Relaxed structures: VCr2Mn3

Shear strain was applied to VCr2Mn3 between [001] and [110]. The strain is the decrease of the right angle between them, in hundredths of a radian. Only the atoms relaxed in the strained cells.

VCr2Mn3 (P4/mmm), relaxed in PBEsol (VASP):
{"group": "P4/mmm", "cell": {"a": 2.799, "c": 8.398}, "sites": [["Cr", "2g", 0, 0, 0.3346], ["Mn", "1d", 0.5, 0.5, 0.5], ["Mn", "2h", 0.5, 0.5, 0.1698], ["V", "1a", 0, 0, 0]]}

VCr2Mn3 (P4/mmm), +1.12% shear strain between [001] and [110], relaxed in r2SCAN (VASP):
{"group": "C2/m", "cell": {"a": 3.979, "b": 3.979, "c": 8.435, "beta": 90.64}, "sites": [["Cr", "4i", 0.0004, 0, 0.335], ["Mn", "2d", 0, 0.5, 0.5], ["Mn", "4i", 0.0001, 0.5, 0.8295], ["V", "2a", 0, 0, 0]]}

VCr2Mn3 (P4/mmm), +1.12% shear strain between [001] and [110], relaxed in PBEsol (VASP):
{"group": "C2/m", "cell": {"a": 3.958, "b": 3.958, "c": 8.399, "beta": 90.64}, "sites": [["Cr", "4i", 0.0003, 0, 0.3346], ["Mn", "2d", 0, 0.5, 0.5], ["Mn", "4i", 0.0001, 0.5, 0.8302], ["V", "2a", 0, 0, 0]]}

VCr2Mn3 (P4/mmm), +2.25% shear strain between [001] and [110], relaxed in r2SCAN (VASP):
{"group": "C2/m", "cell": {"a": 3.979, "b": 3.979, "c": 8.436, "beta": 91.29}, "sites": [["Cr", "4i", 0.0007, 0, 0.335], ["Mn", "2d", 0, 0.5, 0.5], ["Mn", "4i", 0.0003, 0.5, 0.8295], ["V", "2a", 0, 0, 0]]}

VCr2Mn3 (P4/mmm), +2.25% shear strain between [001] and [110], relaxed in PBEsol (VASP):
{"group": "C2/m", "cell": {"a": 3.958, "b": 3.958, "c": 8.399, "beta": 91.29}, "sites": [["Cr", "4i", 0.0006, 0, 0.3346], ["Mn", "2d", 0, 0.5, 0.5], ["Mn", "4i", 0.0003, 0.5, 0.8302], ["V", "2a", 0, 0, 0]]}

VCr2Mn3 (P4/mmm), +3.38% shear strain between [001] and [110], relaxed in r2SCAN (VASP):
{"group": "C2/m", "cell": {"a": 3.979, "b": 3.979, "c": 8.436, "beta": 91.94}, "sites": [["Cr", "4i", 0.001, 0, 0.335], ["Mn", "2d", 0, 0.5, 0.5], ["Mn", "4i", 0.0004, 0.5, 0.8295], ["V", "2a", 0, 0, 0]]}

VCr2Mn3 (P4/mmm), +3.38% shear strain between [001] and [110], relaxed in PBEsol (VASP):
{"group": "C2/m", "cell": {"a": 3.959, "b": 3.958, "c": 8.4, "beta": 91.94}, "sites": [["Cr", "4i", 0.0008, 0, 0.3346], ["Mn", "2d", 0, 0.5, 0.5], ["Mn", "4i", 0.0004, 0.5, 0.8302], ["V", "2a", 0, 0, 0]]}
